Computed properties of Sc2BN3 (P-3m1)

Sc2BN3 was built from Sc2AlN3 (P-3m1; itself made from ScN by substitution) by replacing Al by B.

We optimised the atoms and lattice with plane-wave PBEsol in Quantum ESPRESSO, keeping the symmetry. We then ran LAK (VASP) on the result. For comparison we relaxed it with the machine-learned potential PET-OMat-S.

Computing times, on virtual CPUs of a shared server
Method | k-points | One run
PBEsol (Quantum ESPRESSO) | 13×13×5 | 1.7 min on 1 CPU
LAK (VASP) | 13×13×5 | not given
PET-OMat-S | n/a | under 1 s on 1 CPU
One run is the wall time to compute the 6-atom cell from scratch, at fixed geometry with those k-points, plus any analysis of its bands, orbitals and charges, which differs between methods.

A machine-learned potential finds that this structure, once disturbed, distorts and gains at least 648 meV per atom. The density of states is a broadened average over interpolated bands, and can be 20% or more from the value at the Fermi level itself.

The crystal is trigonal (P-3m1). Its primitive cell in POSCAR format:
Sc2BN3
1.0
2.9912 0 0
-1.4956 2.5904 0
0 0 7.1125
N B Sc
3 1 2
Direct
0 0 0.5
0.6667 0.3333 0.1319
0.3333 0.6667 0.8681
0 0 0
0.6667 0.3333 0.6863
0.3333 0.6667 0.3137

At 0 K, PET-OMat-S finds it unstable against strain.

Property | Method and value
Band gap (eV) | PBEsol gives 0.00, LAK gives 0.63
Formation energy (eV/atom) | PBEsol gives −0.939, PET-OMat-S gives −0.788
Volume per atom (Å³) | PBEsol gives 9.19, PET-OMat-S gives 9.48
Density of states at E_F (states/eV per atom) | PBEsol gives 0.01

It has no band gap in PBEsol. Local-orbital LDA in the program CP2K disagrees on the formation energy, giving −1.216 eV/atom.